Crystal record: PbCuHfO4 (I4mm)

This crystal was modelled from BaCuHfO4 (I4mm; itself made from La2CuO4 by substitution) by replacing Ba by Pb.

How was it computed?
PBEsol: plane-wave DFT (VASP), gave the structure
MACE-MPA-0: machine-learned potential, relaxed for itself

Computing times, on virtual CPUs of a shared server
Method | k-points | One run
PBEsol (VASP) | 11×11×11 | 2.1 min on 2 CPUs
MACE-MPA-0 | n/a | under 1 s on 1 CPU
One run is the wall time to compute the 7-atom cell from scratch, at fixed geometry with those k-points, plus any analysis of its bands, orbitals and charges, which differs between methods.

A machine-learned potential finds that this structure, once disturbed, distorts and gains at least 53 meV per atom. The density of states is a broadened average over interpolated bands, and can be 20% or more from the value at the Fermi level itself.

Where are the atoms?
data_PbCuHfO4
_symmetry_space_group_name_H-M 'I4mm'
_symmetry_Int_Tables_number 107
_cell_length_a 3.711
_cell_length_b 3.711
_cell_length_c 13.266
_cell_angle_alpha 90
_cell_angle_beta 90
_cell_angle_gamma 90
loop_
_atom_site_label
_atom_site_fract_x
_atom_site_fract_y
_atom_site_fract_z
O1 0 0.5 0.0369
O2 0 0.5 0.2232
Cu1 0 0 0.0127
Pb1 0 0 0.3281
Hf1 0 0 0.639

What does the calculation predict?
Property | Method and value
Formation energy (eV/atom) | PBEsol gives −1.943, MACE-MPA-0 gives −1.995
Volume per atom (Å³) | PBEsol gives 13.05, MACE-MPA-0 gives 13.79
Density of states at E_F (states/eV per atom) | PBEsol gives 0.12

It has no band gap in PBEsol, and the states at the Fermi level are mainly Cu d and O p.

What is known of its stability?
At 0 K, MACE-MPA-0 finds almost no stiffness against one strain.